Relaxed structures: LaB6

One point defect at a time was put into LaB6: B vacancy; La interstitial; H interstitial. The perfect cell has 28 atoms. Its lattice was held, and the atoms relaxed.

A neutral La interstitial in LaB6 (Pm-3m), 28-atom cell, relaxed in PBE (GPAW):
{"group": "I4/mmm", "cell": {"a": 8.305, "c": 8.305}, "sites": [["B", "16m", 0.2352, 0.2352, 0.4005], ["B", "32o", 0.1011, 0.2561, 0.2328], ["La", "2a", 0, 0, 0], ["La", "4c", 0, 0.5, 0], ["La", "4e", 0, 0, 0.352]]}

A neutral H interstitial in LaB6 (Pm-3m), 28-atom cell, relaxed in PBE (GPAW):
{"group": "I4/mmm", "cell": {"a": 8.305, "c": 8.305}, "sites": [["B", "16l", 0.0997, 0.2492, 0.5], ["B", "16l", 0.1003, 0.2538, 0], ["B", "16m", 0.2489, 0.2489, 0.1497], ["H", "2a", 0, 0, 0], ["La", "4d", 0, 0.5, 0.25], ["La", "4e", 0, 0, 0.2496]]}
